Sr4AsSe2I (P2/m)

This crystal was built from Ba4AsSe2Cl (P2/m) by replacing Cl by I, then replacing Ba by Sr.

We optimised the atoms and lattice with plane-wave HSE06 in our DFT code, keeping the symmetry. We then ran MS2 (GPAW) on the result. For comparison we relaxed it with r2SCAN (our DFT code) and the machine-learned potential PET-OMat-S+D3(BJ).

Computing times, on virtual CPUs of a shared AMD EPYC server
Method | k-points | One run
HSE06 (our DFT code) | 3×5×3 | 55 s on 2 CPUs
r2SCAN (our DFT code) | 3×5×3 | 53 s on 1 CPU
MS2 (GPAW) | 3×5×3 | not given
TASK (GPAW) | 3×5×3 | not given
B3LYP (our DFT code) | 2×4×2 | 70 s on 1 CPU
PET-OMat-S+D3(BJ) | n/a | under 1 s on 1 CPU
One run is the wall time to compute the 8-atom cell from scratch, at fixed geometry with those k-points, plus any analysis of its bands, orbitals and charges, which differs between methods. Semilocal runs correct the energies, forces and stresses of B3LYP (our DFT code) for a coarse k-mesh, and a single run's time leaves them out.

Spin-orbit coupling is left out of the properties listed below, though the crystal holds I. The formation energy's elemental references include the I2 molecule.

The crystal is monoclinic (P2/m). Its primitive cell in extended XYZ format, in Å:
8
Lattice="7.8716 0 0.0277 0 4.5384 0 -2.5286 0 7.3892" pbc="T T T"
I 3.936 2.269 0.014
As 0 0 0
Se -1.264 2.269 3.695
Se 2.671 0 3.708
Sr -0.119 0 5.421
Sr 5.462 0 1.996
Sr 1.184 2.269 1.85
Sr 4.159 2.269 5.567

At 0 K, HSE06 finds no imaginary vibration at the zone centre.

Property | Method and value
Band gap (eV) | HSE06 gives 1.29, r2SCAN gives 0.92, MS2 gives 0.88
Formation energy (eV/atom) | HSE06 gives −1.892, r2SCAN gives −2.013, PET-OMat-S+D3(BJ) gives −1.798
Volume per atom (Å³) | HSE06 gives 33.04, r2SCAN gives 33.05, PET-OMat-S+D3(BJ) gives 32.08
Bulk modulus (GPa) | PET-OMat-S+D3(BJ) gives 38
Harmonic-mean electron mass (m_e) | r2SCAN gives 0.395
Harmonic-mean hole mass (m_e) | r2SCAN gives 0.51

In HSE06 the gap is direct. The hybrid B3LYP in our DFT code disagrees on the band gap, giving 1.85 eV. TASK in the program GPAW disagrees on the band gap, giving 1.79 eV.